Computed properties of PdAgAuIn (P3m1)

PdAgAuIn was built from PdAgCuIn (P3m1; itself made from Ag3In by substitution) by replacing Cu by Au.

Method
We optimised the atoms and lattice with plane-wave PBE in Quantum ESPRESSO, keeping the symmetry. We then ran r2SCAN (GPAW) on the result. For comparison we relaxed it with the machine-learned potential PET-OMat-S and optB86b-vdW (VASP).

Computing times, on virtual CPUs of a shared server
Method | k-points | One run
PBE (Quantum ESPRESSO) | 13×13×4 | 2.1 min on 4 CPUs
optB86b-vdW (VASP) | 13×13×4 | not given
r2SCAN (GPAW) | 13×13×4 | not given
PET-OMat-S | n/a | under 1 s on 1 CPU
One run is the wall time to compute the 4-atom cell from scratch, at fixed geometry with those k-points, plus any analysis of its bands, orbitals and charges, which differs between methods.

The density of states is a broadened average over interpolated bands, and can be 20% or more from the value at the Fermi level itself. The Fermi velocity is from interpolated bands, which at times puts it 10 to 20% too low.

Structure
The crystal is trigonal (P3m1). Its primitive cell in POSCAR format:
PdAgAuIn
1.0
3.1007 0 0
-1.5504 2.6853 0
0 0 8.9204
Au Pd Ag In
1 1 1 1
Direct
0.3333 0.6667 0.2497
0.3333 0.6667 0.7553
0 0 0.506
0 0 0.989

Stability
At 0 K, PET-OMat-S finds no imaginary vibration in a supercell of 64 atoms.

Properties
Formation energy (eV/atom): PBE gives −0.108, PET-OMat-S gives −0.112, optB86b-vdW gives −0.096
Volume per atom (Å³): PBE gives 18.57, PET-OMat-S gives 18.73, optB86b-vdW gives 17.97
Bulk modulus (GPa): PET-OMat-S gives 88
Density of states at E_F (states/eV per atom): PBE gives 0.35, r2SCAN gives 0.32, optB86b-vdW gives 0.34
Mean Fermi velocity (10⁵ m/s): PBE gives 8.7, r2SCAN gives 9.4, optB86b-vdW gives 8.9

It has no band gap in PBE.